Computed properties of WHf2TiS5Se3 (Pm)

This crystal was derived from WMo3S5Se3 (Pm; itself made from MoS2 by substitution) by replacing 66.7% of the Mo by Hf in an ordered pattern, then replacing Mo by Ti.

Our DFT code relaxed the cell in r2SCAN+D3(BJ), with our DFT code's soft PAW datasets, plane waves to 500 eV, Gaussian smearing of 0.1 eV. That geometry also served for rev-vdW-DF2 (VASP). A copy was also relaxed with PBE+D3(BJ) (our DFT code).

Computing times, on virtual CPUs of a shared Intel Xeon (Granite Rapids) server
Method | k-points | One run
r2SCAN+D3(BJ) (our DFT code) | 5×9×3 | 2.8 min on 4 CPUs
PBE+D3(BJ) (our DFT code) | 5×9×3 | 3 min on 2 CPUs
rev-vdW-DF2 (VASP) | 5×9×3 | not given
r2SCAN (our DFT code) | 5×9×3 | 5.3 min on 1 CPU
One run is the wall time to compute the 12-atom cell from scratch, at fixed geometry with those k-points, plus any analysis of its bands, orbitals and charges, which differs between methods.

The density of states is a broadened average over interpolated bands, and can be 20% or more from the value at the Fermi level itself. The formation energy's elemental references include the S8 molecule.

Property | r2SCAN+D3(BJ) | PBE+D3(BJ) | rev-vdW-DF2
Formation energy (eV/atom) | −1.235 | −1.104 | n/a
Volume per atom (Å³) | 21.40 | 20.56 | n/a
Density of states within 0.4 eV of E_F (states/eV per atom) | 0.33 | 0.45 | 0.47

It has no band gap in r2SCAN+D3(BJ), and the states at the Fermi level are mainly W d, S p and Hf d.

The crystal is monoclinic (Pm). Its primitive cell in extended XYZ format, in Å:
12
Lattice="0 5.9747 0.0385 3.419 0 0 0 -0.1852 -12.5739" pbc="T T T"
S 1.71 1.775 -7.885
S 0 0.895 -4.784
S 1.71 1.79 -10.909
S 0 0.901 -1.617
S 1.71 4.032 -4.614
Se 0 4.885 -7.695
Se 0 4.904 -11.049
Se 1.71 4.021 -1.521
Hf 1.71 1.841 -3.202
Hf 1.71 3.804 -9.376
Ti 0 0.864 -9.403
W 0 5.024 -3.158